Tetragonal Ba4TiV2O10 from first principles

The starting structure is that of Sr4Ti3O10 (I4/mmm), with the Ti on one of its sites replaced by V, and Sr replaced by Ba.

Method
VASP relaxed the atoms and the lattice in PBE+U, with PBE PAW potentials (O, Ti_pv, V_pv, Ba_sv_GW), a 520 eV cutoff, Gaussian smearing of 0.05 eV, U = 3.25 eV on V d and 6×6×6 k-points along the computed cell's own vectors. r2SCAN was run once at that geometry, with no U, from the same starting spins. The spins are collinear and spin–orbit coupling is left out, so no moment has an orbital part. An atom's moment is the part within a sphere round it, so the atoms' moments needn't add up to the cell's. In a test, such moments on V to Ni lay typically 0.2 to 0.4 μB from measured ordered moments. In a test, a search of spin orders like the one below ended with antiparallel spins for three in four known antiferromagnets, and with parallel ones for seven in eight ferromagnets.

Computing times, on virtual CPUs of a shared server
Method | k-points | Work | Runs | Total CPU time
PBE+U (VASP) | 6×6×6 | 1 cell of 17 atoms, relaxed | 3 | 1.9 h
r2SCAN (VASP) | 6×6×6 | 1 cell of 17 atoms, fixed geometry | 1 | 78 min
A total includes any relaxation, mostly from another method's geometry, and further runs for band edges, spin states, other properties or references, whose cells and meshes can differ.

The PBE+U formation energy is against the pure elements, each relaxed by the same method but with no U on V. It includes the fitted corrections of Wang et al. (2021) that the Materials Project uses: −0.687 eV for each O and −1.700 eV for each V. In a test on known compounds, such values lay typically 0.05 eV per atom from measured enthalpies, and over 0.18 in one case of ten. It doesn't show whether the crystal is stable against other compounds.

Structure
The crystal is tetragonal (I4/mmm). Its 17-atom cell in POSCAR format:
Ba4TiV2O10
1.0
0 -4.0601 0
-4.0601 0 0
2.0301 -2.0301 -14.4881
O Ti V Ba
10 1 2 4
Direct
0.6369 0.8631 0.7262
0.7975 0.2025 0.4051
0.2025 0.7975 0.5949
0 0.5 0
0.5 0 0
0.0691 0.9309 0.8618
0.9309 0.0691 0.1382
0.1369 0.3631 0.7262
0.8631 0.6369 0.2738
0.3631 0.1369 0.2738
0 0 0
0.8624 0.1376 0.2752
0.1376 0.8624 0.7248
0.5687 0.4313 0.8625
0.4313 0.5687 0.1375
0.3009 0.6991 0.3982
0.6991 0.3009 0.6018

Spin moments in μB, in the same order of atoms:
PBE+U: 0.02 −0.04 −0.04 0.00 0.00 −0.03 −0.03 0.02 0.02 0.02 0.00 1.00 1.00 0.00 0.00 0.00 0.00
r2SCAN: 0.01 −0.04 −0.04 −0.01 −0.01 −0.04 −0.04 0.01 0.01 0.01 0.06 0.99 0.99 0.00 0.00 0.00 0.00

Results
Property | Method and value
Net spin moment of the 17-atom cell | PBE+U gives 2.00 μB, r2SCAN gives 2.00 μB
Formation energy | PBE+U gives −3.096 eV/atom
Volume | PBE+U gives 14.05 Å³ per atom

In PBE+U the state given has parallel spins, and a gap at the computed k-points. Its spins started with sizes of 0.6 μB on Ti and 3 μB on V. The crystal was first relaxed from a start with parallel spins, and one other pattern of signs was then tried at that geometry. The first state is the one given. The other had antiparallel spins that cancel, and lay within 1 meV per atom of V of it, above or below. So small a difference leaves the true order open. The relaxation kept the symmetry of the atoms and their starting spins. Any distortions of under 0.02 Å were then averaged out.